Relaxed structures: Cd2Zn3Se2Te3

Films of Cd2Zn3Se2Te3 with (010) faces were cut to different thicknesses. Each has the bulk's composition, and bare surfaces. Indices refer to the conventional cell of the ordered crystal (Cm). The in-plane lattice was held at the bulk's, and all atoms relaxed.

Cd2Zn3Se2Te3 (Cm), relaxed in HSE06:
{"group": "Cm", "cell": {"a": 14.343, "b": 4.348, "c": 10.615, "beta": 119.07}, "sites": [["Cd", "2a", 0.0017, 0, 0.5162], ["Cd", "2a", 0.2066, 0, 0.3105], ["Se", "2a", 0.1087, 0.5, 0.6604], ["Se", "2a", 0.3009, 0.5, 0.4667], ["Te", "2a", 0.1985, 0, 0.0387], ["Te", "2a", 0.3993, 0, 0.8405], ["Te", "2a", 0.4911, 0.5, 0.2431], ["Zn", "2a", 0.1008, 0.5, 0.8885], ["Zn", "2a", 0.2941, 0.5, 0.6958], ["Zn", "2a", 0.3983, 0, 0.0897]]}

Cd2Zn3Se2Te3 (Cm), relaxed in PBEsol:
{"group": "Cm", "cell": {"a": 14.169, "b": 4.296, "c": 10.49, "beta": 119.06}, "sites": [["Cd", "2a", 0.0017, 0, 0.5163], ["Cd", "2a", 0.2065, 0, 0.3102], ["Se", "2a", 0.1092, 0.5, 0.661], ["Se", "2a", 0.3007, 0.5, 0.4674], ["Te", "2a", 0.1985, 0, 0.0382], ["Te", "2a", 0.3995, 0, 0.8403], ["Te", "2a", 0.4904, 0.5, 0.2423], ["Zn", "2a", 0.1008, 0.5, 0.8886], ["Zn", "2a", 0.2943, 0.5, 0.6966], ["Zn", "2a", 0.3983, 0, 0.0891]]}

The (010) surface of Cd2Zn3Se2Te3 (Cm), 4.3 Å film, relaxed in HSE06:
20
Lattice="13.0556 0.0032 0 -2.9665 10.1922 0 0 0 15.1481" pbc="T T F"
Te 4.308 7.752 5.975
Te 2.548 3.472 6.092
Se 8.617 1.84 6.425
Te -1.88 9.651 6.388
Se 9.814 5.701 6.604
Cd 2.366 6.077 7.043
Cd 6.822 0.067 7.073
Zn 0.882 1.888 7.324
Zn 8.213 4.038 7.326
Zn 9.498 7.943 7.438
Zn 4.453 2.845 7.71
Zn 5.927 6.986 7.824
Zn 0.202 9.132 7.822
Cd 10.377 0.983 8.105
Cd -1.189 5.162 8.075
Se 4.769 0.604 8.544
Se 0.606 6.934 8.723
Te 6.131 4.557 8.76
Te 7.593 8.569 9.056
Te -0.737 2.654 9.173

The (010) surface of Cd2Zn3Se2Te3 (Cm), 4.3 Å film, relaxed in PBEsol:
20
Lattice="12.8999 0 0 -2.9336 10.0718 0 0 0 15.1481" pbc="T T F"
Te 4.236 7.66 5.987
Te 2.519 3.426 6.12
Se 8.504 1.823 6.38
Te -1.843 9.535 6.394
Se 9.7 5.632 6.556
Cd 6.737 0.073 7.099
Cd 2.33 6.002 7.095
Zn 0.871 1.858 7.345
Zn 8.122 3.992 7.31
Zn 9.39 7.84 7.427
Zn 4.407 2.804 7.721
Zn 5.854 6.894 7.803
Zn 0.205 9.028 7.838
Cd -1.18 5.109 8.049
Cd 10.247 0.966 8.054
Se 4.717 0.597 8.592
Te 6.074 4.499 8.754
Se 0.587 6.858 8.768
Te 7.502 8.462 9.029
Te -0.747 2.624 9.161

The (010) surface of Cd2Zn3Se2Te3 (Cm), 4.3 Å film, relaxed in r2SCAN:
20
Lattice="13.0157 -0.0062 0 -2.9648 10.1521 0 0 0 15.1481" pbc="T T F"
Te 4.3 7.717 5.974
Te 2.533 3.448 6.095
Se 8.588 1.842 6.416
Te -1.887 9.607 6.401
Se 9.767 5.675 6.601
Cd 6.806 0.065 7.089
Cd 2.363 6.049 7.065
Zn 0.882 1.872 7.334
Zn 8.183 4.019 7.328
Zn 9.46 7.898 7.448
Zn 4.434 2.825 7.7
Zn 5.908 6.945 7.814
Zn 0.193 9.098 7.82
Cd 10.353 0.97 8.084
Cd -1.184 5.144 8.059
Se 4.742 0.602 8.547
Te 6.103 4.528 8.747
Se 0.597 6.921 8.732
Te 7.558 8.521 9.053
Te -0.725 2.644 9.174

The (010) surface of Cd2Zn3Se2Te3 (Cm), 6.4 Å film, relaxed in HSE06:
30
Lattice="13.0556 0.0032 0 -2.9665 10.1922 0 0 0 17.2963" pbc="T T F"
Te 2.928 3.409 6.279
Te 4.388 7.726 6.272
Te -1.482 9.511 6.326
Se 8.604 1.804 6.363
Se 9.963 5.629 6.39
Cd 6.688 0.141 6.89
Zn 1.018 1.792 6.911
Cd 2.298 6.031 6.878
Zn 8.204 4.091 6.964
Zn 9.606 7.934 6.951
Se 4.778 0.585 8.648
Cd 9.839 1.201 8.648
Te 12.298 2.595 8.648
Zn 4.094 2.994 8.648
Te 6.272 4.63 8.648
Cd 11.344 5.282 8.648
Se 0.509 6.79 8.648
Zn 5.493 7.216 8.648
Te 7.751 8.66 8.648
Zn -0.189 9.201 8.648
Zn 8.204 4.091 10.333
Zn 9.606 7.934 10.345
Cd 6.688 0.141 10.406
Zn 1.018 1.792 10.386
Cd 2.298 6.031 10.418
Se 8.604 1.804 10.933
Se 9.963 5.629 10.907
Te 2.928 3.409 11.017
Te 4.388 7.726 11.025
Te -1.482 9.511 10.971

The (010) surface of Cd2Zn3Se2Te3 (Cm), 6.4 Å film, relaxed in PBEsol:
30
Lattice="12.8999 0 0 -2.9336 10.0718 0 0 0 17.2963" pbc="T T F"
Te 2.902 3.359 6.295
Te 4.353 7.624 6.286
Te -1.462 9.396 6.343
Se 8.515 1.785 6.361
Se 9.842 5.56 6.39
Cd 6.629 0.133 6.944
Cd 2.28 5.952 6.934
Zn 1.015 1.766 6.965
Zn 8.114 4.038 7.015
Zn 9.499 7.833 7.008
Se 4.703 0.582 8.648
Cd 9.697 1.19 8.648
Te 12.133 2.575 8.648
Zn 4.025 2.961 8.648
Te 6.177 4.569 8.648
Cd 11.177 5.235 8.648
Se 0.479 6.73 8.648
Zn 5.406 7.12 8.648
Te 7.633 8.555 8.648
Zn -0.207 9.113 8.648
Zn 1.015 1.766 10.331
Zn 8.114 4.038 10.282
Zn 9.499 7.833 10.288
Cd 6.629 0.133 10.352
Cd 2.28 5.952 10.362
Se 8.515 1.785 10.935
Se 9.842 5.56 10.907
Te 2.902 3.359 11.001
Te 4.353 7.624 11.01
Te -1.462 9.396 10.953

The (010) surface of Cd2Zn3Se2Te3 (Cm), 6.4 Å film, relaxed in r2SCAN:
30
Lattice="13.0157 -0.0062 0 -2.9648 10.1521 0 0 0 17.2963" pbc="T T F"
Te 2.922 3.379 6.285
Te 4.383 7.688 6.277
Te -1.487 9.468 6.333
Se 8.576 1.808 6.36
Se 9.914 5.604 6.389
Cd 6.674 0.137 6.914
Zn 1.027 1.773 6.941
Cd 2.295 5.996 6.904
Zn 8.179 4.072 6.992
Zn 9.578 7.89 6.983
Se 4.745 0.578 8.648
Cd 9.796 1.198 8.648
Te -0.752 2.586 8.648
Zn 4.071 2.975 8.648
Te 6.241 4.603 8.648
Cd 11.291 5.262 8.648
Se 0.493 6.776 8.648
Zn 5.469 7.179 8.648
Te 7.716 8.618 8.648
Zn -0.208 9.17 8.648
Zn 8.179 4.072 10.304
Zn 9.578 7.89 10.313
Cd 6.674 0.137 10.382
Zn 1.027 1.773 10.355
Cd 2.295 5.996 10.393
Se 8.576 1.808 10.937
Se 9.914 5.604 10.907
Te 2.922 3.379 11.012
Te 4.383 7.688 11.019
Te -1.487 9.468 10.963

The (010) surface of Cd2Zn3Se2Te3 (Cm), 8.6 Å film, relaxed in HSE06:
40
Lattice="13.0556 0.0032 0 -2.9665 10.1922 0 0 0 19.4444" pbc="T T F"
Te 2.902 3.433 6.245
Te 4.376 7.699 6.195
Se 8.6 1.775 6.279
Se 9.966 5.634 6.329
Te -1.489 9.551 6.28
Cd 6.755 0.09 7.001
Zn 1.046 1.806 7.019
Zn 8.278 4.045 7.002
Cd 2.343 6.026 7.049
Zn 9.669 7.925 7.003
Cd 9.95 1.127 8.431
Zn 5.65 7.118 8.418
Zn 4.202 2.965 8.488
Cd 11.41 5.28 8.497
Zn -0.122 9.22 8.518
Se 4.836 0.565 8.711
Te -0.731 2.603 8.742
Te 6.376 4.56 8.697
Se 0.527 6.818 8.748
Te 7.83 8.616 8.7
Se 8.538 1.724 10.697
Te 2.786 3.519 10.744
Se 9.88 5.663 10.733
Te 4.313 7.7 10.702
Te -1.635 9.655 10.747
Cd 6.365 0.182 10.948
Zn 7.889 4.125 10.927
Zn 0.606 2.021 11.026
Cd 1.939 6.222 11.013
Zn 9.247 8.062 10.957
Cd 10.354 0.931 12.395
Zn 4.625 2.827 12.441
Cd -1.256 5.184 12.444
Zn 6.091 6.904 12.425
Zn 0.267 9.14 12.443
Se 4.922 0.537 13.115
Te -0.668 2.602 13.25
Te 6.522 4.456 13.164
Se 0.589 6.87 13.165
Te 7.947 8.531 13.199

The (010) surface of Cd2Zn3Se2Te3 (Cm), 8.6 Å film, relaxed in PBEsol:
40
Lattice="12.8999 0 0 -2.9336 10.0718 0 0 0 19.4444" pbc="T T F"
Te 4.334 7.605 6.227
Se 8.502 1.757 6.286
Te 2.878 3.386 6.276
Se 9.845 5.562 6.333
Te -1.464 9.431 6.309
Cd 6.695 0.085 7.076
Zn 1.05 1.775 7.077
Zn 8.189 3.992 7.053
Cd 2.331 5.947 7.124
Zn 9.566 7.818 7.06
Cd 9.818 1.114 8.439
Zn 5.57 7.027 8.437
Zn 4.14 2.935 8.509
Cd 11.256 5.222 8.502
Zn -0.137 9.124 8.538
Se 4.762 0.562 8.737
Te 6.29 4.502 8.714
Te 7.726 8.51 8.716
Te -0.726 2.576 8.759
Se 0.505 6.751 8.773
Se 8.422 1.715 10.672
Te 2.743 3.474 10.728
Se 9.746 5.598 10.707
Te 4.257 7.612 10.685
Te -1.626 9.538 10.73
Cd 6.273 0.186 10.943
Zn 7.779 4.088 10.906
Zn 9.123 7.971 10.935
Zn 0.587 1.991 11.007
Cd 1.901 6.15 11.005
Cd 10.248 0.911 12.321
Zn 4.583 2.782 12.384
Cd -1.222 5.121 12.369
Zn 6.033 6.811 12.367
Zn 0.272 9.028 12.392
Se 4.861 0.526 13.111
Te 6.452 4.395 13.135
Te -0.649 2.569 13.218
Se 0.585 6.793 13.158
Te 7.861 8.422 13.169

The (010) surface of Cd2Zn3Se2Te3 (Cm), 8.6 Å film, relaxed in r2SCAN:
40
Lattice="13.0157 -0.0062 0 -2.9648 10.1521 0 0 0 19.4444" pbc="T T F"
Te 4.372 7.663 6.211
Se 8.567 1.779 6.272
Te 2.898 3.404 6.258
Se 9.918 5.608 6.326
Te -1.488 9.504 6.298
Cd 6.744 0.087 7.037
Zn 1.058 1.785 7.047
Zn 8.254 4.026 7.021
Zn 9.643 7.877 7.031
Cd 2.346 5.991 7.09
Cd 9.91 1.12 8.424
Zn 5.627 7.082 8.431
Zn 4.181 2.948 8.499
Cd 11.36 5.257 8.496
Zn -0.141 9.188 8.535
Se 4.804 0.56 8.722
Te -0.724 2.594 8.74
Te 6.348 4.534 8.695
Te 7.8 8.572 8.702
Se 0.513 6.803 8.762
Se 8.503 1.724 10.683
Te 2.775 3.499 10.743
Se 9.829 5.633 10.722
Te 4.302 7.667 10.704
Te -1.642 9.613 10.75
Cd 6.334 0.185 10.949
Zn 7.849 4.108 10.91
Zn 9.206 8.021 10.945
Zn 0.601 2.009 11.013
Cd 1.92 6.199 11.02
Cd 10.337 0.912 12.354
Zn 4.618 2.804 12.414
Cd -1.246 5.166 12.408
Zn 6.084 6.858 12.397
Zn 0.264 9.105 12.423
Se 4.893 0.535 13.119
Te 6.502 4.425 13.147
Te -0.653 2.59 13.234
Se 0.577 6.859 13.173
Te 7.923 8.477 13.186
